Relaxed structures from a DFT study of Cu on Mo's site in MoS2 (R3m)

They can include metastable forms and reference structures, such as a clean host or a free molecule. Learned potentials proposed many of the starting structures, and made any amorphous part.

A periodic cell (CuMo15S32, charge +1, atomic moments summing to 1.6 μB), relaxed in r2SCAN+rVV10:
48
Lattice="6.3508 -3.6667 -6.1949 0 7.3333 -6.1949 6.3508 3.6667 6.1949" pbc="T T T"
S 7.926 0.916 -7.755
S 6.332 3.657 -7.772
S 11.015 6.37 -7.794
S 6.333 -1.803 -7.735
S 1.626 6.375 -7.75
Mo 4.76 -0.904 -6.194
Mo 7.905 -0.903 -6.183
Mo 6.336 1.84 -6.206
Mo 1.617 4.571 -6.215
Mo 4.758 4.574 -6.211
Mo 7.912 4.575 -6.22
Mo 11.057 4.575 -6.224
Mo 3.208 7.322 -6.194
S 3.178 3.646 -4.652
S 6.339 3.668 -4.652
S 9.495 3.651 -4.661
S 7.904 6.403 -4.651
S 11.044 6.376 -4.676
S 6.329 -1.772 -4.639
S 4.739 0.937 -4.649
S 7.933 0.941 -4.646
S 1.65 6.367 -4.634
S 4.781 6.4 -4.64
S 4.762 -0.928 -1.578
S 7.891 -0.93 -1.592
S 3.139 1.821 -1.551
S 6.331 1.833 -1.575
S 9.528 1.833 -1.568
S 4.752 4.569 -1.575
S 7.918 4.574 -1.576
S 11.095 4.589 -1.563
S 3.142 7.308 -1.581
S 6.341 7.339 -1.573
S 9.53 7.309 -1.573
Mo 6.334 0.001 -0.02
Mo 9.457 -0.011 -0.034
Mo 4.742 2.742 -0.011
Mo 7.927 2.741 -0.019
Mo 3.167 5.49 -0.017
Mo 6.335 5.495 -0.022
Mo 9.504 5.489 -0.014
Cu 6.335 10.684 -0.034
S 6.338 1.831 1.539
S 9.509 1.818 1.539
S 4.758 4.577 1.544
S 7.912 4.573 1.542
S 6.333 7.341 1.525
S 3.157 1.827 1.555

A periodic cell (CuMo15S32, charge +1, atomic moments summing to 1.6 μB), relaxed in r2SCAN+rVV10:
48
Lattice="6.3508 -3.6667 -6.1949 0 7.3333 -6.1949 6.3508 3.6667 6.1949" pbc="T T T"
S 6.347 -1.61 -7.881
S 4.74 0.997 -7.773
S 7.953 1.005 -7.778
S 6.344 3.703 -7.758
S 9.536 3.694 -7.738
S 1.535 6.456 -7.651
S 11.143 6.454 -7.656
Mo 4.794 -0.851 -6.261
Mo 7.904 -0.851 -6.281
Mo 6.346 1.874 -6.215
Mo 1.59 4.561 -6.151
Mo 4.763 4.595 -6.188
Mo 7.928 4.594 -6.188
Mo 3.193 7.295 -6.198
Mo 9.498 7.293 -6.192
Mo 11.101 4.555 -6.148
Cu 12.654 7.192 -6.024
S 6.344 -1.777 -4.732
S 4.757 0.943 -4.669
S 7.936 0.934 -4.677
S 9.498 3.65 -4.618
S 3.191 3.655 -4.617
S 6.345 3.68 -4.633
S 1.65 6.374 -4.574
S 4.776 6.424 -4.628
S 7.911 6.421 -4.625
S 11.015 6.351 -4.554
S 4.77 -0.919 -1.562
S 7.922 -0.919 -1.559
S 3.15 1.821 -1.58
S 6.35 1.837 -1.577
S 9.547 1.819 -1.568
S 4.768 4.585 -1.567
S 7.928 4.585 -1.564
S 6.344 7.343 -1.525
S 9.505 7.36 -1.544
Mo 6.347 0.019 -0.005
Mo 4.752 2.744 -0.025
Mo 7.944 2.745 -0.019
Mo 3.185 5.517 -0.009
Mo 6.348 5.492 0.007
Mo 9.509 5.518 -0.006
S 3.126 1.841 1.503
S 6.346 1.849 1.544
S 9.565 1.838 1.516
S 4.756 4.562 1.549
S 7.938 4.565 1.553
S 6.345 7.303 1.583

A periodic cell (CuMo15S32, charge -1, atomic moments summing to 3.3 μB), relaxed in r2SCAN+rVV10:
48
Lattice="6.3508 -3.6667 -6.1949 0 7.3333 -6.1949 6.3508 3.6667 6.1949" pbc="T T T"
S 6.333 3.644 -7.773
S 4.764 6.384 -7.771
S 7.9 6.388 -7.78
S 11.053 6.379 -7.758
S 1.614 6.374 -7.736
Mo 7.926 -0.889 -6.207
Mo 6.333 1.821 -6.214
Mo 9.499 1.821 -6.214
Mo 11.053 4.535 -6.209
Mo 1.617 4.551 -6.192
Mo 4.76 4.554 -6.209
Mo 7.912 4.56 -6.215
Mo 3.205 7.286 -6.204
Mo 6.337 7.309 -6.211
Mo 9.447 7.304 -6.212
S 6.334 -1.803 -4.668
S 6.338 3.645 -4.653
S 11.045 6.374 -4.657
S 4.743 0.917 -4.646
S 7.918 0.921 -4.648
S 3.186 3.626 -4.643
S 9.489 3.639 -4.649
S 1.649 6.353 -4.633
S 4.772 6.381 -4.642
S 7.901 6.385 -4.643
S 3.14 1.801 -1.555
S 6.325 1.811 -1.57
S 9.504 1.817 -1.564
S 12.679 1.87 -1.564
S 1.568 4.582 -1.583
S 4.746 4.566 -1.567
S 7.912 4.567 -1.569
S 11.092 4.586 -1.581
S 3.143 7.307 -1.582
S 6.343 7.338 -1.55
S 9.524 7.303 -1.569
Cu 12.405 0.111 -0.009
Mo 4.74 2.729 -0.015
Mo 7.912 2.733 -0.016
Mo 11.08 2.778 -0.017
Mo 6.331 5.488 -0.012
Mo 9.513 5.479 -0.015
S 3.155 1.799 1.538
S 6.327 1.813 1.539
S 9.503 1.819 1.533
S 4.741 4.566 1.538
S 7.914 4.564 1.543
S 6.333 7.335 1.536

A periodic cell (CuMo15S32, charge -2, atomic moments summing to 0.8 μB), relaxed in r2SCAN+rVV10:
48
Lattice="6.3508 -3.6667 -6.1949 0 7.3333 -6.1949 6.3508 3.6667 6.1949" pbc="T T T"
S 6.334 -1.659 -7.804
S 4.74 1 -7.763
S 7.928 0.996 -7.76
S 3.165 3.696 -7.734
S 6.332 3.71 -7.747
S 9.502 3.694 -7.735
S 1.579 6.441 -7.654
S 11.091 6.445 -7.657
Mo 4.766 -0.838 -6.232
Mo 7.903 -0.841 -6.228
Mo 3.171 1.868 -6.184
Mo 6.335 1.883 -6.198
Mo 9.5 1.867 -6.184
Mo 4.76 4.606 -6.177
Mo 7.91 4.606 -6.18
Mo 3.222 7.341 -6.164
Mo 9.443 7.343 -6.174
Mo 1.628 4.571 -6.144
Mo 11.043 4.571 -6.147
S 6.329 -1.793 -4.734
S 4.757 0.955 -4.64
S 7.911 0.955 -4.638
S 3.199 3.663 -4.6
S 6.336 3.692 -4.623
S 9.471 3.666 -4.603
S 1.673 6.386 -4.564
S 4.778 6.431 -4.607
S 7.895 6.432 -4.61
S 10.993 6.388 -4.568
S 7.902 -0.902 -1.552
S 4.76 -0.901 -1.548
S 3.142 1.84 -1.54
S 9.524 1.844 -1.547
S 6.331 1.853 -1.542
S 4.749 4.609 -1.536
S 7.918 4.612 -1.537
S 6.335 7.373 -1.499
Mo 6.334 0.011 0.011
Mo 4.738 2.768 0.008
Mo 7.93 2.77 0.004
Mo 6.335 5.52 0.028
Cu 6.338 10.494 0.149
S 3.123 1.864 1.546
S 9.545 1.863 1.538
S 6.336 1.857 1.558
S 4.74 4.596 1.57
S 7.93 4.595 1.568
S 6.333 7.35 1.58

A periodic cell (CuMo15S32, charge -2, atomic moments summing to 0.8 μB), relaxed in r2SCAN+rVV10:
48
Lattice="6.3508 -3.6667 -6.1949 0 7.3333 -6.1949 6.3508 3.6667 6.1949" pbc="T T T"
S 7.894 0.928 -7.778
S 6.297 3.678 -7.802
S 6.308 -1.818 -7.672
Mo 7.892 4.588 -6.265
Mo 7.905 -0.834 -6.169
Mo 6.313 1.863 -6.232
Mo 9.479 1.852 -6.239
Mo 4.734 4.59 -6.229
Mo 3.185 7.308 -6.165
S 11.162 6.465 -4.856
S 4.721 0.972 -4.662
S 3.16 3.655 -4.658
S 6.329 3.691 -4.683
S 9.497 3.7 -4.709
S 7.932 6.42 -4.715
S 6.306 -1.645 -4.574
S 7.909 1.001 -4.647
S 1.657 6.342 -4.574
S 4.781 6.408 -4.648
S 4.703 -0.907 -1.579
S 7.851 -0.92 -1.633
S 6.296 1.842 -1.593
S 9.518 1.85 -1.615
S 4.719 4.574 -1.587
S 7.907 4.591 -1.601
S 11.083 4.632 -1.612
S 3.109 7.308 -1.63
S 6.337 7.334 -1.606
S 9.495 7.351 -1.6
S 3.104 1.824 -1.527
S 7.833 10.11 -1.45
Mo 9.475 -0.038 -0.133
Mo 7.908 2.748 -0.059
Mo 4.71 8.23 -0.111
Mo 6.313 0.004 -0.043
Mo 4.723 2.751 -0.017
Mo 11.063 2.843 -0.031
Mo 6.313 5.501 -0.048
Mo 9.501 5.522 -0.043
Mo 7.924 8.194 -0.012
Cu 0.344 0.271 0.2
S 6.337 1.839 1.514
S 9.508 1.798 1.463
S 4.728 4.597 1.518
S 7.905 4.578 1.504
S 6.282 7.342 1.494
S 3.14 1.847 1.553
S 4.616 2.679 4.483

A periodic cell (CuMo15S32, charge -3, atomic moments summing to 1.6 μB), relaxed in r2SCAN+rVV10:
48
Lattice="6.3508 -3.6667 -6.1949 0 7.3333 -6.1949 6.3508 3.6667 6.1949" pbc="T T T"
S 6.353 -1.692 -7.831
S 4.755 0.975 -7.782
S 7.94 0.97 -7.779
S 6.342 3.687 -7.759
S 4.761 6.409 -7.751
S 7.92 6.403 -7.757
S 3.167 3.686 -7.745
S 9.518 3.679 -7.747
S 11.132 6.427 -7.639
S 1.529 6.456 -7.603
Mo 4.783 -0.856 -6.251
Mo 7.929 -0.855 -6.244
Mo 3.195 1.853 -6.2
Mo 6.347 1.854 -6.215
Mo 9.499 1.853 -6.198
Mo 4.765 4.583 -6.188
Mo 7.923 4.581 -6.191
Mo 3.238 7.326 -6.164
Mo 6.347 7.311 -6.196
Mo 9.454 7.309 -6.177
Mo 1.626 4.52 -6.138
Mo 11.062 4.513 -6.143
S 6.35 -1.87 -4.796
S 4.776 0.924 -4.656
S 7.918 0.926 -4.652
S 3.214 3.636 -4.605
S 9.475 3.635 -4.605
S 6.345 3.665 -4.639
S 4.79 6.404 -4.616
S 7.903 6.403 -4.619
S 1.7 6.349 -4.533
S 10.992 6.34 -4.548
S 9.541 1.808 -1.553
S 3.163 1.812 -1.547
S 6.347 1.828 -1.549
S 4.757 4.59 -1.543
S 7.937 4.59 -1.546
S 6.348 7.345 -1.507
Mo 4.751 2.747 -0.003
Mo 7.952 2.743 -0.008
Mo 6.35 5.494 0.017
Cu 6.32 10.492 0.239
S 3.143 1.846 1.535
S 6.354 1.832 1.54
S 9.565 1.838 1.523
S 4.747 4.576 1.555
S 7.953 4.571 1.551
S 6.346 7.311 1.579

A periodic cell (CuMo15S32, charge -3, atomic moments summing to 1.6 μB), relaxed in r2SCAN+rVV10:
48
Lattice="6.3508 -3.6667 -6.1949 0 7.3333 -6.1949 6.3508 3.6667 6.1949" pbc="T T T"
S 7.919 0.929 -7.753
S 9.481 3.633 -7.751
S 6.323 -1.77 -7.72
S 6.328 3.654 -7.75
S 11.045 6.348 -7.741
S 4.76 6.396 -7.743
S 7.907 6.392 -7.743
Mo 4.733 -0.851 -6.182
Mo 7.933 -0.858 -6.177
Mo 3.191 1.833 -6.187
Mo 6.334 1.832 -6.188
Mo 9.487 1.823 -6.185
Mo 11.051 4.531 -6.193
Mo 4.752 4.56 -6.187
Mo 7.907 4.557 -6.191
Mo 3.213 7.296 -6.176
Mo 6.334 7.303 -6.183
Mo 9.484 7.288 -6.191
S 11.067 6.358 -4.66
S 6.329 -1.759 -4.63
S 4.755 0.937 -4.609
S 7.92 0.939 -4.611
S 3.186 3.638 -4.61
S 9.484 3.639 -4.627
S 6.333 3.657 -4.63
S 1.6 6.351 -4.636
S 4.768 6.389 -4.618
S 7.915 6.388 -4.631
S 11.104 4.6 -1.566
S 9.531 7.309 -1.566
S 3.15 1.812 -1.524
S 6.339 1.817 -1.533
S 9.533 1.801 -1.529
S 4.746 4.565 -1.535
S 7.932 4.568 -1.534
S 6.328 7.326 -1.53
S 7.925 10.032 -1.502
Cu 0.396 0.248 0.026
Mo 4.745 2.728 0.017
Mo 7.936 2.725 0.013
Mo 6.335 5.483 0.014
Mo 7.972 8.163 0.014
S 6.321 7.33 1.546
S 3.152 1.812 1.562
S 6.343 1.815 1.564
S 9.532 1.793 1.551
S 4.745 4.566 1.566
S 7.935 4.568 1.561

A periodic cell (CuMo15S32, charge -4, atomic moments summing to 0.8 μB), relaxed in r2SCAN+rVV10:
48
Lattice="6.3508 -3.6667 -6.1949 0 7.3333 -6.1949 6.3508 3.6667 6.1949" pbc="T T T"
S 6.344 3.682 -7.781
S 9.518 3.686 -7.764
S 1.553 6.467 -7.619
S 11.142 6.469 -7.619
Mo 6.345 1.846 -6.237
Mo 3.201 1.855 -6.219
Mo 9.49 1.855 -6.218
Mo 1.635 4.527 -6.157
Mo 11.055 4.529 -6.157
Mo 4.771 4.582 -6.21
Mo 7.92 4.583 -6.209
Mo 3.267 7.322 -6.181
Mo 6.347 7.299 -6.214
Mo 9.427 7.325 -6.182
S 6.345 -1.887 -4.805
S 4.777 0.918 -4.672
S 7.912 0.919 -4.671
S 6.345 3.659 -4.66
S 3.22 3.638 -4.626
S 9.47 3.64 -4.626
S 1.716 6.36 -4.561
S 4.803 6.397 -4.626
S 7.891 6.398 -4.626
S 10.977 6.363 -4.562
S 12.695 1.953 -1.655
S 4.774 -0.929 -1.586
S 7.918 -0.929 -1.586
S 3.165 1.816 -1.559
S 6.344 1.828 -1.566
S 9.523 1.816 -1.563
S 1.582 4.625 -1.604
S 4.754 4.596 -1.561
S 7.932 4.596 -1.562
S 11.106 4.624 -1.606
S 9.521 7.352 -1.57
S 6.343 7.361 -1.522
Mo 1.584 2.804 -0.062
Mo 11.107 2.803 -0.065
Mo 4.749 2.75 -0.019
Mo 7.942 2.751 -0.02
Mo 6.345 5.507 -0.001
Cu 6.345 10.474 0.211
S 3.141 1.85 1.515
S 6.346 1.832 1.529
S 9.549 1.851 1.514
S 4.742 4.583 1.536
S 7.947 4.583 1.535
S 6.344 7.326 1.559

A periodic cell (CuMo31S64, charge -3, atomic moments summing to 1.6 μB), relaxed in r2SCAN+rVV10:
96
Lattice="-12.7017 0 0 -6.3508 -11 0 -6.3508 -3.6667 12.3898" pbc="T T T"
Mo -14.301 -8.253 0.004
Mo -11.104 -8.253 0.004
Mo -12.702 -5.512 0.011
Mo -9.513 -5.486 0.004
Mo -3.187 -5.484 0.004
Mo -11.064 -2.816 0.026
Mo -1.635 -2.812 0.026
Mo -7.927 -2.75 0.007
Mo -4.772 -2.748 0.007
Mo -9.464 -0.019 0.016
Mo -6.349 -0.014 0.005
Mo -3.236 -0.012 0.015
Cu -12.7 -0.581 0.085
S -15.916 -9.165 1.537
S -9.493 -9.163 1.539
S -6.353 -9.121 1.489
S -12.703 -9.166 1.553
S -14.299 -6.424 1.559
S -11.105 -6.423 1.558
S -7.931 -6.384 1.56
S -4.77 -6.384 1.56
S -12.702 -3.685 1.564
S -9.492 -3.686 1.581
S -6.349 -3.658 1.565
S -3.206 -3.684 1.581
S -11.041 -0.958 1.59
S -1.657 -0.951 1.59
S -7.912 -0.927 1.576
S -4.785 -0.925 1.576
S -19.052 -10.996 4.628
S -15.875 -10.998 4.637
S -12.702 -10.997 4.639
S -9.527 -10.998 4.637
S -17.467 -8.245 4.632
S -14.291 -8.247 4.637
S -11.112 -8.247 4.638
S -7.936 -8.245 4.633
S -15.879 -5.496 4.64
S -12.701 -5.496 4.638
S -9.524 -5.495 4.64
S -6.35 -5.495 4.64
S -14.291 -2.747 4.637
S -11.111 -2.747 4.638
S -7.937 -2.746 4.643
S -4.764 -2.746 4.643
Mo -19.052 -12.828 6.19
Mo -15.876 -12.83 6.195
Mo -12.701 -12.828 6.2
Mo -9.526 -12.83 6.195
Mo -17.466 -10.079 6.189
Mo -14.288 -10.08 6.194
Mo -11.115 -10.08 6.194
Mo -7.937 -10.08 6.189
Mo -15.879 -7.33 6.194
Mo -12.701 -7.33 6.192
Mo -9.524 -7.329 6.194
Mo -6.351 -7.331 6.192
Mo -14.29 -4.581 6.195
Mo -11.112 -4.581 6.195
Mo -7.937 -4.58 6.198
Mo -4.764 -4.579 6.198
S -19.052 -10.996 7.746
S -15.878 -10.995 7.75
S -9.525 -10.995 7.75
S -17.466 -8.248 7.749
S -14.289 -8.245 7.749
S -11.114 -8.245 7.748
S -7.937 -8.248 7.749
S -12.702 -5.498 7.749
S -12.702 -10.995 7.756
S -15.879 -5.496 7.754
S -9.524 -5.496 7.754
S -6.35 -5.498 7.756
S -14.288 -2.746 7.75
S -11.115 -2.746 7.75
S -7.938 -2.745 7.758
S -4.763 -2.745 7.758
S -19.054 -12.834 10.845
S -12.704 -12.722 10.82
S -20.645 -10.086 10.845
S -17.461 -10.084 10.845
S -14.29 -10.034 10.822
S -11.113 -10.034 10.822
S -15.86 -7.336 10.832
S -12.7 -7.316 10.832
S -9.54 -7.334 10.832
S -14.274 -4.591 10.831
S -11.126 -4.59 10.83
S -22.256 -12.844 10.855
S -15.855 -12.841 10.853
S -19.053 -7.338 10.868
S -17.444 -4.591 10.895
S -7.952 -4.583 10.897
Mo -14.279 -11.844 12.374
Mo -11.133 -11.844 12.374
Mo -12.701 -9.135 12.387

A periodic cell (CuMo31S64, charge -1, atomic moments summing to 3.4 μB), relaxed in r2SCAN+rVV10:
96
Lattice="-12.7017 0 0 -6.3508 -11 0 -6.3508 -3.6667 12.3898" pbc="T T T"
Mo -12.701 -5.504 0.014
Mo -9.525 -5.49 0
Mo -3.176 -5.491 0
Mo -11.079 -2.781 0.047
Mo -7.93 -2.75 0.009
Mo -1.622 -2.781 0.047
Mo -4.77 -2.75 0.009
Mo -9.476 -0.02 0.019
Mo -6.351 -0.003 0.002
Mo -3.226 -0.019 0.019
Cu -12.703 -0.354 0.21
S -6.352 -9.2 1.429
S -15.914 -9.155 1.523
S -12.701 -9.161 1.549
S -9.489 -9.155 1.524
S -7.927 -6.415 1.536
S -4.774 -6.415 1.535
S -14.296 -6.427 1.556
S -11.107 -6.427 1.557
S -12.702 -3.683 1.582
S -9.494 -3.691 1.581
S -6.351 -3.671 1.561
S -3.207 -3.691 1.581
S -11.021 -0.968 1.636
S -1.682 -0.968 1.636
S -7.91 -0.924 1.575
S -4.792 -0.924 1.576
S -19.053 -10.997 4.64
S -15.876 -10.997 4.643
S -12.702 -10.995 4.642
S -9.527 -10.997 4.643
S -17.468 -8.248 4.638
S -14.292 -8.246 4.641
S -11.111 -8.246 4.641
S -7.936 -8.248 4.638
S -15.879 -5.497 4.643
S -12.702 -5.497 4.643
S -9.524 -5.497 4.643
S -6.351 -5.497 4.641
S -14.291 -2.75 4.644
S -11.113 -2.75 4.644
S -7.937 -2.746 4.645
S -4.764 -2.746 4.645
Mo -19.053 -12.831 6.195
Mo -15.876 -12.831 6.198
Mo -12.702 -12.827 6.2
Mo -9.527 -12.83 6.198
Mo -17.466 -10.08 6.196
Mo -14.289 -10.079 6.196
Mo -11.114 -10.079 6.196
Mo -7.938 -10.08 6.196
Mo -15.88 -7.331 6.196
Mo -12.702 -7.331 6.194
Mo -9.523 -7.331 6.196
Mo -6.351 -7.33 6.196
Mo -14.291 -4.583 6.198
Mo -11.112 -4.583 6.198
Mo -7.936 -4.58 6.198
Mo -4.765 -4.58 6.198
S -14.29 -8.244 7.75
S -11.113 -8.244 7.75
S -19.053 -10.998 7.751
S -15.877 -10.997 7.752
S -12.702 -10.991 7.751
S -9.527 -10.997 7.753
S -17.467 -8.247 7.753
S -7.937 -8.247 7.753
S -15.881 -5.497 7.755
S -12.702 -5.498 7.751
S -9.523 -5.497 7.755
S -6.351 -5.497 7.755
S -14.289 -2.748 7.752
S -11.114 -2.748 7.752
S -7.937 -2.746 7.755
S -4.764 -2.746 7.755
S -12.703 -12.675 10.72
S -22.236 -12.851 10.83
S -15.869 -12.851 10.83
S -19.052 -12.834 10.831
S -20.636 -10.077 10.837
S -17.469 -10.078 10.837
S -14.3 -10.024 10.806
S -11.103 -10.026 10.807
S -15.879 -7.319 10.845
S -12.701 -7.314 10.831
S -9.524 -7.319 10.845
S -14.281 -4.593 10.834
S -11.123 -4.593 10.834
S -19.052 -7.314 10.879
S -17.489 -4.557 10.931
S -7.915 -4.557 10.931
Mo -14.278 -11.863 12.323
Mo -11.127 -11.864 12.324
Mo -20.644 -11.917 12.382
Mo -17.461 -11.916 12.382
Mo -12.702 -9.145 12.372

A periodic cell (CuMo31S64, charge +1, atomic moments summing to 1.6 μB), relaxed in r2SCAN+rVV10:
96
Lattice="-12.7017 0 0 -6.3508 -11 0 -6.3508 -3.6667 12.3898" pbc="T T T"
Mo -12.706 -10.994 0.009
Mo -11.109 -8.263 0.023
Mo -7.94 -8.205 0.001
Mo -15.87 -5.502 0.009
Mo -12.707 -5.504 0.019
Mo -9.535 -5.501 0.006
Mo -4.779 -2.757 0.031
Mo -14.319 -2.761 0.094
Mo -3.184 -0.048 0.104
S -15.907 -9.181 1.504
S -6.348 -9.144 1.493
S -4.767 -6.412 1.55
S -11.159 -0.891 1.456
S -7.955 -0.918 1.547
S -12.714 -9.165 1.568
S -9.502 -9.157 1.588
S -14.293 -6.435 1.567
S -11.115 -6.424 1.573
S -7.939 -6.395 1.559
S -12.681 -3.671 1.584
S -9.526 -3.662 1.555
S -6.371 -3.67 1.571
S -3.215 -3.71 1.597
S -4.825 -0.932 1.598
S -1.735 -1.008 1.708
S -19.054 -10.998 4.65
S -15.882 -11 4.647
S -17.468 -8.249 4.649
S -14.293 -8.25 4.65
S -11.114 -8.248 4.65
S -7.936 -8.246 4.648
S -9.525 -5.496 4.647
S -6.351 -5.499 4.65
S -11.113 -2.745 4.647
S -7.941 -2.746 4.649
S -12.705 -10.997 4.65
S -9.531 -10.997 4.651
S -15.878 -5.5 4.652
S -12.702 -5.498 4.65
S -14.291 -2.752 4.652
S -4.764 -2.747 4.651
Mo -22.228 -12.831 6.202
Mo -19.053 -12.832 6.202
Mo -15.878 -12.831 6.204
Mo -12.704 -12.83 6.203
Mo -17.467 -10.082 6.204
Mo -14.294 -10.083 6.203
Mo -11.116 -10.08 6.204
Mo -7.94 -10.081 6.201
Mo -19.053 -7.332 6.204
Mo -15.88 -7.334 6.204
Mo -12.703 -7.332 6.202
Mo -9.525 -7.328 6.201
Mo -17.466 -4.582 6.204
Mo -14.289 -4.583 6.205
Mo -11.112 -4.58 6.201
Mo -7.939 -4.58 6.201
S -19.056 -10.999 7.756
S -15.88 -11 7.76
S -12.704 -10.996 7.755
S -9.528 -10.997 7.756
S -17.468 -8.249 7.76
S -14.29 -8.249 7.756
S -11.112 -8.245 7.755
S -7.941 -8.247 7.757
S -15.878 -5.5 7.756
S -12.698 -5.498 7.756
S -9.524 -5.495 7.758
S -6.354 -5.498 7.757
S -14.29 -2.748 7.757
S -11.114 -2.749 7.758
S -7.94 -2.749 7.758
S -4.764 -2.747 7.755
S -22.219 -12.827 10.808
S -19.035 -12.834 10.838
S -12.688 -12.686 10.751
S -20.632 -10.078 10.837
S -14.301 -10.056 10.834
S -11.1 -10.018 10.816
S -15.868 -7.353 10.827
S -12.693 -7.322 10.836
S -17.368 -4.637 10.751
S -14.244 -4.597 10.816
S -15.855 -12.868 10.886
S -17.473 -10.098 10.851
S -19.077 -7.325 10.87
S -9.516 -7.311 10.875
S -11.088 -4.584 10.879
S -7.872 -4.548 10.996
Cu -25.117 -14.455 12.173
Mo -11.123 -11.854 12.338
Mo -15.848 -3.702 12.34
Mo -20.637 -11.919 12.381
Mo -12.703 -9.152 12.388
Mo -17.453 -6.449 12.375
Mo -14.287 -6.419 12.386

A periodic cell (CuMo31S64, charge -2, atomic moments summing to 0.8 μB), relaxed in r2SCAN+rVV10:
96
Lattice="-12.7017 0 0 -6.3508 -11 0 -6.3508 -3.6667 12.3898" pbc="T T T"
Mo -14.298 -8.245 0.001
Mo -11.107 -8.246 0
Mo -12.703 -5.499 0.005
Mo -9.52 -5.487 0
Mo -3.183 -5.483 0.001
Mo -11.051 -2.785 0.01
Mo -1.648 -2.783 0.01
Mo -7.925 -2.747 0.001
Mo -4.775 -2.746 0.001
Cu -12.696 -0.541 0.035
Mo -9.466 -0.004 0.006
Mo -6.35 -0.004 0.001
Mo -3.234 -0.003 0.005
S -15.905 -9.161 1.542
S -9.501 -9.16 1.542
S -6.353 -9.097 1.527
S -12.702 -3.661 1.548
S -12.703 -9.16 1.551
S -14.294 -6.415 1.555
S -11.112 -6.415 1.555
S -7.937 -6.382 1.557
S -4.765 -6.384 1.557
S -9.495 -3.679 1.57
S -6.35 -3.655 1.562
S -3.205 -3.677 1.571
S -11.048 -0.947 1.565
S -7.915 -0.92 1.568
S -4.785 -0.919 1.569
S -1.649 -0.942 1.563
S -19.052 -10.992 4.63
S -15.876 -10.995 4.636
S -12.702 -10.994 4.637
S -9.527 -10.994 4.636
S -17.466 -8.242 4.632
S -14.291 -8.244 4.635
S -11.112 -8.244 4.635
S -7.937 -8.242 4.632
S -15.878 -5.492 4.638
S -12.702 -5.492 4.636
S -9.525 -5.492 4.638
S -6.351 -5.492 4.637
S -14.291 -2.743 4.635
S -11.112 -2.743 4.635
S -7.938 -2.743 4.64
S -4.764 -2.742 4.64
Mo -19.053 -12.826 6.188
Mo -15.877 -12.826 6.193
Mo -12.702 -12.825 6.196
Mo -9.526 -12.826 6.193
Mo -17.465 -10.076 6.187
Mo -14.288 -10.077 6.191
Mo -11.115 -10.077 6.191
Mo -7.938 -10.076 6.187
Mo -15.878 -7.327 6.191
Mo -12.702 -7.327 6.189
Mo -9.525 -7.326 6.191
Mo -6.351 -7.327 6.189
Mo -14.29 -4.576 6.192
Mo -11.114 -4.576 6.192
Mo -7.938 -4.576 6.194
Mo -4.764 -4.576 6.194
S -19.053 -10.992 7.743
S -15.878 -10.992 7.747
S -9.526 -10.992 7.747
S -17.466 -8.244 7.746
S -14.289 -8.243 7.744
S -11.115 -8.243 7.744
S -7.938 -8.244 7.746
S -15.878 -5.493 7.749
S -12.702 -5.494 7.745
S -9.526 -5.493 7.749
S -6.351 -5.495 7.75
S -14.289 -2.743 7.747
S -11.115 -2.742 7.747
S -12.702 -10.992 7.751
S -7.938 -2.742 7.752
S -4.764 -2.742 7.753
S -22.251 -12.832 10.848
S -19.054 -12.827 10.84
S -15.856 -12.831 10.846
S -12.704 -12.738 10.835
S -20.643 -10.079 10.839
S -17.465 -10.079 10.839
S -14.291 -10.042 10.828
S -11.112 -10.044 10.829
S -15.854 -7.339 10.827
S -12.701 -7.319 10.827
S -9.548 -7.337 10.827
S -14.271 -4.585 10.826
S -11.131 -4.584 10.826
S -19.053 -7.322 10.859
S -17.422 -4.598 10.865
S -7.975 -4.593 10.867
Mo -14.274 -11.858 12.382
Mo -11.132 -11.86 12.382
Mo -12.701 -9.136 12.387
